Relaxed structures: Al2B5N7

One point defect at a time was put into Al2B5N7: N vacancy (site 1 of 4); Al vacancy. The perfect cell has 70 atoms. Its lattice was held, and the atoms relaxed.

Al2B5N7 (Cm), relaxed in r2SCAN+rVV10:
{"group": "Cm", "cell": {"a": 4.416, "b": 18.286, "c": 3.148, "beta": 103.62}, "sites": [["Al", "4b", 0.4398, 0.0781, 0.7274], ["B", "2a", 0.4845, 0.5, 0.0335], ["B", "4b", 0.0056, 0.146, 0.0747], ["B", "4b", 0.0199, 0.2822, 0.0679], ["N", "2a", 0.1877, 0.5, 0.7638], ["N", "4b", 0.1667, 0.0722, 0.1416], ["N", "4b", 0.1777, 0.3478, 0.004], ["N", "4b", 0.1906, 0.2132, 0.0953]]}

A neutral N vacancy (site 1 of 4) in Al2B5N7 (Cm), 70-atom cell, spin-polarized, relaxed in r2SCAN+rVV10:
69
Lattice="6.5434 0 -5.4242 7.6988 0 3.9424 -3.2717 -9.1432 2.7121" pbc="T T T"
N 7.69 0 -4.584
N 4.865 -1.309 -3.019
N 4.725 -3.898 -2.844
B 5.451 -5.154 -2.67
B 5.508 -2.661 -2.737
N 4.7 -6.359 -2.551
N 6.927 -5.231 -2.586
B 5.549 0 -2.589
B 7.639 -3.965 -2.43
N 6.879 -2.757 -2.361
N 9.305 -1.303 -2.43
B 9.906 -2.658 -2.162
Al 3.249 -1.437 -1.89
B 9.871 0 -1.919
Al 5.459 -7.711 -1.622
N 6.548 0 -1.624
Al 7.613 -1.42 -1.377
Al 12.005 -1.275 -0.982
N 1.593 -7.834 -0.307
N 1.453 -5.246 -0.132
B 0.132 0 -0.108
B 2.236 -6.482 -0.025
B 2.179 -3.99 0.042
N 3.822 -1.322 -0.015
N 3.655 -3.912 0.126
N 1.428 -2.784 0.161
N 6.034 -7.84 0.282
B 4.368 -5.179 0.282
B 4.447 -2.684 0.273
N 3.607 -6.387 0.351
N 5.843 -5.264 0.389
B 4.5 0 0.402
N 8.186 -1.341 0.475
B 6.635 -6.485 0.551
B 6.564 -4.006 0.552
N 8.036 -3.937 0.638
N 5.808 -2.798 0.648
N 10.425 -7.827 0.699
Al -0.023 -7.706 0.822
B 8.763 -5.199 0.814
B 8.82 -2.696 0.771
B 8.9 0 0.813
N 7.998 -6.411 0.929
N 10.236 -5.261 0.874
B 11.036 -6.48 1.012
B 10.948 -3.994 1.029
Al 2.187 -1.432 1.09
N 10.179 -2.8 1.151
Al 4.341 -7.724 1.335
N 5.503 0 1.368
Al 6.57 -1.43 1.557
Al 8.734 -7.868 1.731
N 9.936 0 1.741
N 0.55 -7.821 2.697
B 1.176 -6.46 2.985
N 2.571 -3.879 3.102
N 4.914 -7.802 3.187
N 4.765 -5.206 3.35
B 3.293 -5.137 3.264
N 2.537 -6.345 3.36
N 7.153 -1.316 3.411
B 5.548 -6.448 3.483
B 5.491 -3.944 3.526
N 6.964 -3.882 3.586
N 4.727 -2.732 3.642
B 7.676 -5.15 3.742
B 7.764 -2.663 3.724
N 6.908 -6.343 3.863
Al 3.299 -7.714 4.269

A neutral N vacancy (site 1 of 4) in Al2B5N7 (Cm), 70-atom cell, spin-polarized, relaxed in rVV10:
69
Lattice="6.6541 0 -5.5373 7.7492 0 3.9283 -3.327 -9.2371 2.7687" pbc="T T T"
N 7.833 0 -4.74
N 4.939 -1.326 -3.095
N 4.789 -3.939 -2.894
B 5.582 -2.694 -2.803
B 5.522 -5.203 -2.725
B 5.628 0 -2.674
N 4.763 -6.414 -2.608
N 7.012 -5.283 -2.649
B 7.732 -4.008 -2.498
N 9.425 -1.317 -2.543
N 6.963 -2.795 -2.428
B 10.025 -2.687 -2.258
B 9.988 0 -2.054
Al 3.31 -1.451 -1.961
Al 5.542 -7.791 -1.713
N 6.658 0 -1.736
Al 7.714 -1.434 -1.47
Al 12.149 -1.279 -1.106
N 1.612 -7.911 -0.326
N 1.462 -5.298 -0.125
N 3.863 -1.341 -0.055
B 2.255 -6.543 -0.034
B 2.195 -4.034 0.044
N 3.685 -3.954 0.12
N 6.098 -7.92 0.226
N 1.436 -2.823 0.16
B 4.489 -2.718 0.248
N 3.636 -6.442 0.341
B 4.405 -5.229 0.271
N 5.894 -5.32 0.372
N 8.269 -1.36 0.409
B 4.545 0 0.357
B 6.698 -6.55 0.511
B 6.623 -4.053 0.528
N 10.529 -7.903 0.616
N 8.108 -3.982 0.606
N 5.86 -2.837 0.62
B 8.903 -2.731 0.719
B 8.985 0 0.75
Al -0.017 -7.786 0.807
B 8.842 -5.254 0.775
N 10.328 -5.315 0.827
N 8.071 -6.475 0.885
B 11.14 -6.542 0.944
B 11.048 -4.039 0.975
N 10.273 -2.838 1.093
Al 2.215 -1.446 1.055
Al 4.387 -7.803 1.298
N 5.575 0 1.298
Al 6.638 -1.446 1.504
N 10.05 0 1.648
Al 8.822 -7.958 1.663
N 0.536 -7.897 2.714
B 1.162 -6.519 3.016
N 2.567 -3.917 3.141
N 4.942 -7.878 3.178
B 3.296 -5.184 3.296
N 2.533 -6.4 3.389
N 4.781 -5.256 3.375
N 7.202 -1.334 3.385
B 5.576 -6.506 3.488
B 5.515 -3.983 3.543
N 7.001 -3.922 3.596
B 7.721 -5.198 3.744
N 4.744 -2.762 3.654
B 7.812 -2.695 3.712
B 7.885 0 3.803
N 6.946 -6.399 3.862
Al 3.311 -7.791 4.272
